Computed properties of SrCaMg4O6 (C2)

SrCaMg4O6 was built from SrCa5O6 (C2/m) by replacing 80% of the Ca by Mg in an ordered pattern.

Method
We optimised the atoms and lattice with plane-wave HSE06 in VASP, keeping the symmetry. For comparison we relaxed it with r2SCAN (VASP) and the machine-learned potential SevenNet-l3i5+D3(BJ).

Computing times, on virtual CPUs of a shared Intel Xeon server
Method | k-points | One run
HSE06 (VASP) | 3×3×3 | 6.1 min on 8 CPUs
r2SCAN (VASP) | 6×6×5 | 3.9 min on 2 CPUs
SCAN (VASP) | 6×6×5 | 9.3 min on 1 CPU
RS-DDH (VASP) | 3×3×3 | 3.3 min on 8 CPUs
HSE06+BSE (VASP) | 5×5×4 | 14 min on 16 CPUs
SevenNet-l3i5+D3(BJ) | n/a | 1.4 s on 1 CPU
One run is the wall time to compute the 12-atom cell from scratch, at fixed geometry with those k-points, plus any analysis of its bands, orbitals and charges, which differs between methods. One run of RS-DDH (VASP) leaves out the run for its permittivity. Semilocal runs correct the energies, forces and stresses of HSE06 (VASP) for a coarse k-mesh, and a single run's time leaves them out. The time of a method with +BSE in its name includes its semilocal bands and screening, but not the run whose gap it borrows.

The HSE06 k-mesh is coarse, which can put its gap about 0.05 eV off.

Structure
The crystal is monoclinic (C2). Its primitive cell in fractional coordinates:
a, b, c = 5.595, 5.595, 5.44 Å; α, β, γ = 98.69°, 98.69°, 121.3°
O 0.2808 0.2921 0.7388
O 0.7079 0.7192 0.2612
O 0.9177 0.5419 0.763
O 0.0844 0.4262 0.259
O 0.4581 0.0823 0.237
O 0.5738 0.9156 0.741
Mg 0.4795 0.5205 0.5
Mg 0.6733 0.3267 0
Mg 0.3385 0.6615 0
Mg 0.8197 0.1803 0.5
Ca 0.1632 0.8368 0.5
Sr 0.0032 0.9968 0

Stability
At 0 K, SevenNet-l3i5+D3(BJ) finds a vibration that is very soft or unstable. Its HSE06 energy of mixing from SrCa5O6 and SrMg5O6 in the C2/m structure is +43 meV/atom.

Properties
Method | Band gap (eV) | Formation energy (eV/atom) | Volume per atom (Å³) | Harmonic-mean electron mass (m_e)
HSE06 | 5.45 | −2.695 | 11.54 | n/a
r2SCAN | 4.63 | −2.885 | 11.54 | 0.357
SevenNet-l3i5+D3(BJ) | n/a | −2.731 | 11.46 | n/a

In HSE06 the gap is direct; the valence edge is mainly O p; the conduction edge is mainly O s and Mg s. TASK in the program GPAW has no result, as it didn't converge within the allowed steps. Excitons were added by the Bethe-Salpeter equation (HSE06+BSE, in VASP), on PBEsol bands moved rigidly to the gap of HSE06. The equation's k-mesh and limited bands can put its refractive index 5% off, or 10% near the absorption edge. HSE06's gap is often 1 to 3 eV too narrow in a wide-gap crystal, and about 1 eV in a thin film, which puts the excitons too low by as much, and an index up to 15% too high. In HSE06+BSE, the mean refractive index at 589 nm is 1.96.